Computed properties of AuLiAl4 (Cccm)

This crystal was built from AuCuAl4 (Cccm; itself made from Al2Cu by substitution) by replacing Cu by Li.

How was it computed?
PBEsol: plane-wave DFT (VASP), gave the structure
PET-OMat-S: machine-learned potential, relaxed for itself

Computing times, on virtual CPUs of a shared server
Method | k-points | One run
PBEsol (VASP) | 8×8×4 | 2.5 min on 2 CPUs
PET-OMat-S | n/a | under 1 s on 1 CPU
One run is the wall time to compute the 12-atom cell from scratch, at fixed geometry with those k-points, plus any analysis of its bands, orbitals and charges, which differs between methods.

A machine-learned potential finds that this structure, once disturbed, distorts and gains at least 54 meV per atom. The density of states is a broadened average over interpolated bands, and can be 20% or more from the value at the Fermi level itself.

Where are the atoms?
The crystal is orthorhombic, Cccm (No. 66), with a = 4.948 Å, b = 8.898 Å, c = 8.753 Å. Its sites are Al 8l (0.244, 0.597, 0), 8k (1/4, 1/4, 0.155); Li 4b (0, 1/2, 1/4); Au 4a (0, 0, 1/4).

What is known of its stability?
At 0 K, PET-OMat-S finds it unstable, with imaginary vibration at the zone centre (down to 75i cm⁻¹).

What does the calculation predict?
Method | Formation energy (eV/atom) | Volume per atom (Å³) | Density of states within 0.4 eV of E_F (states/eV per atom)
PBEsol | −0.189 | 16.06 | 0.33
PET-OMat-S | −0.156 | 16.52 | n/a

It has no band gap in PBEsol.